Relaxed structures: TaMoCoPt

In TaMoCoPt, a fraction x of the Mo atoms was replaced by Cr. Every composition used one cell of 12 atoms with 3 of these sites, and the atoms and the lattice relaxed.

TaMoCoPt (P-1), relaxed in PBEsol:
{"group": "P-1", "cell": {"a": 3.804, "b": 3.827, "c": 3.921, "alpha": 90.02, "beta": 90.02, "gamma": 90.08}, "sites": [["Co", "1g", 0, 0.5, 0.5], ["Mo", "1e", 0.5, 0.5, 0], ["Pt", "1f", 0.5, 0, 0.5], ["Ta", "1a", 0, 0, 0]]}

TaMoCoPt (P-1), relaxed in r2SCAN:
{"group": "P-1", "cell": {"a": 3.814, "b": 3.855, "c": 3.942, "alpha": 90.02, "beta": 90.02, "gamma": 90.07}, "sites": [["Co", "1g", 0, 0.5, 0.5], ["Mo", "1e", 0.5, 0.5, 0], ["Pt", "1f", 0.5, 0, 0.5], ["Ta", "1a", 0, 0, 0]]}

TaMoCoPt (P-1), relaxed in HSE06:
{"group": "P-1", "cell": {"a": 3.801, "b": 3.842, "c": 3.936, "alpha": 90.01, "beta": 90.01, "gamma": 90.08}, "sites": [["Co", "1g", 0, 0.5, 0.5], ["Mo", "1e", 0.5, 0.5, 0], ["Pt", "1f", 0.5, 0, 0.5], ["Ta", "1a", 0, 0, 0]]}

TaMoCoPt (P-1), relaxed in HISS:
{"group": "P-1", "cell": {"a": 3.79, "b": 3.838, "c": 3.924, "alpha": 90.0, "beta": 89.99, "gamma": 89.87}, "sites": [["Co", "1g", 0, 0.5, 0.5], ["Mo", "1e", 0.5, 0.5, 0], ["Pt", "1f", 0.5, 0, 0.5], ["Ta", "1a", 0, 0, 0]]}

Ta3CrMo2Co3Pt3 (P-1), spin-polarized, relaxed in r2SCAN (doubtful):
{"group": "P-1", "cell": {"a": 5.479, "b": 5.493, "c": 6.695, "alpha": 89.54, "beta": 89.93, "gamma": 60.35}, "sites": [["Co", "1d", 0.5, 0, 0], ["Co", "2i", 0.1712, 0.6695, 0.3337], ["Cr", "1a", 0, 0, 0], ["Mo", "2i", 0.3314, 0.3341, 0.6614], ["Pt", "1c", 0, 0.5, 0], ["Pt", "2i", 0.3308, 0.8371, 0.6732], ["Ta", "1e", 0.5, 0.5, 0], ["Ta", "2i", 0.1671, 0.1686, 0.3358]]}

Ta3CrMo2Co3Pt3 (P-1), spin-polarized, relaxed in HSE06 (doubtful):
{"group": "P-1", "cell": {"a": 5.443, "b": 5.542, "c": 6.758, "alpha": 87.33, "beta": 89.0, "gamma": 61.67}, "sites": [["Co", "1d", 0.5, 0, 0], ["Co", "2i", 0.1706, 0.6713, 0.3302], ["Cr", "1a", 0, 0, 0], ["Mo", "2i", 0.3292, 0.3315, 0.6612], ["Pt", "1c", 0, 0.5, 0], ["Pt", "2i", 0.3305, 0.8328, 0.6708], ["Ta", "1e", 0.5, 0.5, 0], ["Ta", "2i", 0.1673, 0.1748, 0.3404]]}

TaCrCoPt (P2/m), spin-polarized, relaxed in PBEsol:
{"group": "P2/m", "cell": {"a": 3.642, "b": 3.842, "c": 3.804, "beta": 90.03}, "sites": [["Co", "1e", 0.5, 0.5, 0], ["Cr", "1g", 0.5, 0, 0.5], ["Pt", "1f", 0, 0.5, 0.5], ["Ta", "1a", 0, 0, 0]]}
